Relaxed structures: WS2

In strained WS2, one W atom in 8 was replaced by V or Mo. All runs used one cell of 24 atoms, in which the atoms and the lattice normal to the strained plane relaxed.

V substituting for W in WS2 (P63/mmc), under +2.4% of biaxial strain in the (0001) plane, 1 in 8, relaxed in PBE+D3(BJ) (GPAW):
{"group": "P-6m2", "cell": {"a": 6.459, "c": 11.9}, "sites": [["S", "2g", 0, 0, 0.37], ["S", "2i", "2/3", "1/3", 0.1289], ["S", "6n", 0.0002, 0.5001, 0.37], ["S", "6n", 0.1639, 0.3279, 0.1268], ["V", "1a", 0, 0, 0], ["W", "1f", "2/3", "1/3", 0.5], ["W", "3j", 0.0008, 0.5004, 0], ["W", "3k", 0.1666, 0.3333, 0.5]]}

Mo substituting for W in WS2 (P63/mmc), under +2.4% of biaxial strain in the (0001) plane, 1 in 8, relaxed in PBE+D3(BJ) (GPAW):
{"group": "P-6m2", "cell": {"a": 6.459, "c": 12.023}, "sites": [["Mo", "1a", 0, 0, 0], ["S", "2g", 0, 0, 0.3712], ["S", "2i", "2/3", "1/3", 0.1285], ["S", "6n", 0, 0.5, 0.3712], ["S", "6n", 0.1669, 0.3338, 0.1287], ["W", "1f", "2/3", "1/3", 0.5], ["W", "3j", 0.0012, 0.5006, 0], ["W", "3k", 0.1667, 0.3333, 0.5]]}
